Relaxed structures from a DFT study of interstitial Ti in ZnO (P63mc)

They can include metastable forms and reference structures, such as a clean host or a free molecule. Learned potentials proposed many of the starting structures, and made any amorphous part.

A periodic cell (O36TiZn36, charge +3, net moment 1 μB), relaxed in DD-RSH-CAM:
73
Lattice="9.7064 0 0 4.8532 8.406 0 0 0 10.4233" pbc="T T T"
Zn 4.844 4.694 0.002
Zn 11.454 4.745 0.008
Zn 12.961 7.355 0.006
O 3.308 1.915 1.881
O 6.481 7.406 1.882
O 9.727 7.476 1.93
Zn 8.043 0.916 2.038
O 6.447 1.916 1.972
O 4.846 4.689 1.971
O 8.046 4.693 1.975
O 11.372 4.708 1.981
O 12.95 7.441 1.981
Zn 9.714 3.819 2.051
O 9.749 1.863 2.236
Zn 1.815 0.833 2.282
Zn 4.858 0.92 2.552
Zn 3.256 3.745 2.603
Zn 6.438 3.769 2.605
Zn 4.868 6.538 2.604
Zn 8.116 6.565 2.554
Zn 11.322 6.559 2.644
Ti 9.823 1.829 4.226
O 1.715 0.893 4.39
O 4.817 0.925 4.528
O 8.095 6.605 4.529
O 3.179 3.748 4.576
O 6.446 3.769 4.592
O 4.831 6.607 4.576
O 11.339 6.553 4.614
O 9.597 3.617 4.849
O 8.167 1.128 4.881
Zn 6.329 1.888 5.09
Zn 8.015 4.812 5.086
Zn 3.248 1.895 5.179
Zn 4.793 4.722 5.171
Zn 11.291 4.683 5.246
Zn 6.468 7.473 5.182
Zn 9.717 7.485 5.188
Zn 12.936 7.528 5.249
Zn 8.453 2.608 6.361
O 3.234 1.87 7.141
O 6.603 1.919 7.15
O 8.121 4.542 7.145
O 4.834 4.693 7.135
O 6.477 7.489 7.145
O 9.707 7.482 7.15
O 11.319 4.687 7.219
O 12.936 7.485 7.222
Zn 4.861 0.942 7.743
O 9.618 1.936 7.742
Zn 8.094 6.544 7.742
Zn 1.646 0.929 7.803
Zn 3.243 3.746 7.772
Zn 6.38 3.798 7.838
Zn 4.857 6.541 7.776
Zn 11.316 6.554 7.787
Zn 7.977 0.766 8.097
Zn 9.807 3.939 8.099
O 4.888 0.94 9.703
O 3.259 3.757 9.742
O 4.865 6.534 9.745
O 8.12 6.534 9.702
O 1.68 0.917 9.82
O 6.455 3.767 9.776
O 11.332 6.555 9.756
Zn 9.751 1.866 10.047
O 8.061 0.918 10.063
O 9.725 3.802 10.065
Zn 3.301 1.903 10.326
Zn 6.493 7.426 10.326
Zn 6.379 1.941 10.412
Zn 7.997 4.745 10.416
Zn 9.719 7.485 10.367
